Relaxed structures: AgCuSc2Se4

A uniaxial stress strained AgCuSc2Se4 along [001]. Positive strain is tensile. The atoms and the rest of the lattice relaxed, so that the only stress is the imposed one.

AgCuSc2Se4 (I-42m), relaxed in AM05 (VASP):
{"group": "I-42m", "cell": {"a": 5.97, "c": 11.328}, "sites": [["Ag", "2a", 0, 0, 0], ["Cu", "2b", 0, 0, 0.5], ["Sc", "4d", 0, 0.5, 0.25], ["Se", "8i", 0.2347, 0.2347, 0.6213]]}

AgCuSc2Se4 (I-42m), -0.75% uniaxial strain along [001], relaxed in r2SCAN (our DFT code):
{"group": "I-42m", "cell": {"a": 6.029, "c": 11.324}, "sites": [["Ag", "2a", 0, 0, 0], ["Cu", "2b", 0, 0, 0.5], ["Sc", "4d", 0, 0.5, 0.25], ["Se", "8i", 0.2336, 0.2336, 0.6228]]}

AgCuSc2Se4 (I-42m), -0.75% uniaxial strain along [001], relaxed in PBEsol (our DFT code):
{"group": "I-42m", "cell": {"a": 5.975, "c": 11.159}, "sites": [["Ag", "2a", 0, 0, 0], ["Cu", "2b", 0, 0, 0.5], ["Sc", "4d", 0, 0.5, 0.25], ["Se", "8i", 0.2346, 0.2346, 0.6209]]}

AgCuSc2Se4 (I-42m), -0.75% uniaxial strain along [001], relaxed in AM05 (VASP):
{"group": "I-42m", "cell": {"a": 5.987, "c": 11.243}, "sites": [["Ag", "2a", 0, 0, 0], ["Cu", "2b", 0, 0, 0.5], ["Sc", "4d", 0, 0.5, 0.25], ["Se", "8i", 0.2347, 0.2347, 0.6213]]}

AgCuSc2Se4 (I-42m), +0.75% uniaxial strain along [001], relaxed in r2SCAN (our DFT code):
{"group": "I-42m", "cell": {"a": 5.993, "c": 11.495}, "sites": [["Ag", "2a", 0, 0, 0], ["Cu", "2b", 0, 0, 0.5], ["Sc", "4d", 0, 0.5, 0.25], ["Se", "8i", 0.2335, 0.2335, 0.6228]]}

AgCuSc2Se4 (I-42m), +0.75% uniaxial strain along [001], relaxed in PBEsol (our DFT code):
{"group": "I-42m", "cell": {"a": 5.939, "c": 11.327}, "sites": [["Ag", "2a", 0, 0, 0], ["Cu", "2b", 0, 0, 0.5], ["Sc", "4d", 0, 0.5, 0.25], ["Se", "8i", 0.2345, 0.2345, 0.621]]}

AgCuSc2Se4 (I-42m), +0.75% uniaxial strain along [001], relaxed in AM05 (VASP):
{"group": "I-42m", "cell": {"a": 5.952, "c": 11.413}, "sites": [["Ag", "2a", 0, 0, 0], ["Cu", "2b", 0, 0, 0.5], ["Sc", "4d", 0, 0.5, 0.25], ["Se", "8i", 0.2346, 0.2346, 0.6214]]}

AgCuSc2Se4 (I-42m), +1.5% uniaxial strain along [001], relaxed in r2SCAN (our DFT code):
{"group": "I-42m", "cell": {"a": 5.976, "c": 11.58}, "sites": [["Ag", "2a", 0, 0, 0], ["Cu", "2b", 0, 0, 0.5], ["Sc", "4d", 0, 0.5, 0.25], ["Se", "8i", 0.2335, 0.2335, 0.6229]]}

AgCuSc2Se4 (I-42m), +1.5% uniaxial strain along [001], relaxed in PBEsol (our DFT code):
{"group": "I-42m", "cell": {"a": 5.922, "c": 11.412}, "sites": [["Ag", "2a", 0, 0, 0], ["Cu", "2b", 0, 0, 0.5], ["Sc", "4d", 0, 0.5, 0.25], ["Se", "8i", 0.2345, 0.2345, 0.621]]}

AgCuSc2Se4 (I-42m), +1.5% uniaxial strain along [001], relaxed in AM05 (VASP):
{"group": "I-42m", "cell": {"a": 5.934, "c": 11.498}, "sites": [["Ag", "2a", 0, 0, 0], ["Cu", "2b", 0, 0, 0.5], ["Sc", "4d", 0, 0.5, 0.25], ["Se", "8i", 0.2346, 0.2346, 0.6214]]}

AgCuSc2Se4 (I-42m), +1.5% uniaxial strain along [001], other dimensions held, relaxed in r2SCAN (our DFT code):
{"group": "I-42m", "cell": {"a": 6.011, "c": 11.58}, "sites": [["Ag", "2a", 0, 0, 0], ["Cu", "2b", 0, 0, 0.5], ["Sc", "4d", 0, 0.5, 0.25], ["Se", "8i", 0.2335, 0.2335, 0.6232]]}

AgCuSc2Se4 (I-42m), +1.5% uniaxial strain along [001], other dimensions held, relaxed in PBEsol (our DFT code):
{"group": "I-42m", "cell": {"a": 5.957, "c": 11.412}, "sites": [["Ag", "2a", 0, 0, 0], ["Cu", "2b", 0, 0, 0.5], ["Sc", "4d", 0, 0.5, 0.25], ["Se", "8i", 0.2344, 0.2344, 0.6213]]}

AgCuSc2Se4 (I-42m), +1.5% uniaxial strain along [001], other dimensions held, relaxed in AM05 (VASP):
{"group": "I-42m", "cell": {"a": 5.97, "c": 11.498}, "sites": [["Ag", "2a", 0, 0, 0], ["Cu", "2b", 0, 0, 0.5], ["Sc", "4d", 0, 0.5, 0.25], ["Se", "8i", 0.2345, 0.2345, 0.6217]]}
